Relaxed structures: Au3AgSn4

In Au3AgSn4, every Sn atom was replaced by In or Pb. Each began in the structure of Au3AgSn4, and the atoms and the lattice relaxed within its symmetry.

Au3AgSn4 (R3), unstable to distortion according to a learned potential, relaxed in PBEsol (GPAW):
{"group": "R3", "cell": {"a": 8.644, "c": 7.92}, "sites": [["Ag", "3a", 0, 0, 0.3518], ["Au", "9b", 0.0022, 0.5452, 0.2129], ["Sn", "3a", 0, 0, 0.7272], ["Sn", "9b", 0.0597, 0.4883, 0.7608]]}

Au3AgSn4 (R3), unstable to distortion according to a learned potential, relaxed in LDA (VASP):
{"group": "R3", "cell": {"a": 8.56, "c": 7.888}, "sites": [["Ag", "3a", 0, 0, 0.3517], ["Au", "9b", 0.0025, 0.5435, 0.2129], ["Sn", "3a", 0, 0, 0.7267], ["Sn", "9b", 0.0596, 0.49, 0.761]]}

Au3AgSn4 (R3), unstable to distortion according to a learned potential, relaxed in LAK (VASP) (doubtful: it relaxed to a cell whose proportions differ from the given one's by over 8%):
{"group": "R3", "cell": {"a": 8.784, "c": 8.897}, "sites": [["Ag", "3a", 0, 0, 0.3414], ["Au", "9b", 0.1596, 0.825, 0.5559], ["Sn", "3a", 0, 0, 0.7245], ["Sn", "9b", 0.055, 0.5181, 0.7555]]}

Au3AgIn4 (R3), relaxed in LDA (VASP):
{"group": "R3", "cell": {"a": 8.479, "c": 7.736}, "sites": [["Ag", "3a", 0, 0, 0.3529], ["Au", "9b", 0.0062, 0.5436, 0.2113], ["In", "3a", 0, 0, 0.7318], ["In", "9b", 0.0651, 0.4942, 0.7605]]}

Au3AgPb4 (R3m), unstable to distortion according to a learned potential, relaxed in LDA (VASP):
{"group": "R3m", "cell": {"a": 8.984, "c": 7.83}, "sites": [["Ag", "3a", 0, 0, 0.3632], ["Au", "9b", 0.0103, 0.5052, 0.2007], ["Pb", "3a", 0, 0, 0.7383], ["Pb", "9b", 0.0614, 0.5307, 0.7655]]}

Au3AgPb4 (R3m), unstable to distortion according to a learned potential, relaxed in LAK (VASP):
{"group": "R3m", "cell": {"a": 9.404, "c": 8.74}, "sites": [["Ag", "3a", 0, 0, 0.3619], ["Au", "9b", 0.0069, 0.5035, 0.2068], ["Pb", "3a", 0, 0, 0.7341], ["Pb", "9b", 0.0606, 0.5303, 0.7613]]}

Au3AgPb4 (R3), held on the lattice of Au3AgSn4, relaxed in PBEsol (GPAW):
{"group": "R3", "cell": {"a": 8.643, "c": 7.923}, "sites": [["Ag", "3a", 0, 0, 0.364], ["Au", "9b", 0.0069, 0.5666, 0.2036], ["Pb", "3a", 0, 0, 0.7302], ["Pb", "9b", 0.0715, 0.2615, 0.0983]]}

Au3AgPb4 (R3), held on the lattice of Au3AgSn4, relaxed in LDA (VASP):
{"group": "R3", "cell": {"a": 8.558, "c": 7.891}, "sites": [["Ag", "3a", 0, 0, 0.3644], ["Au", "9b", 0.007, 0.5664, 0.2032], ["Pb", "3a", 0, 0, 0.7298], ["Pb", "9b", 0.0714, 0.2611, 0.0987]]}
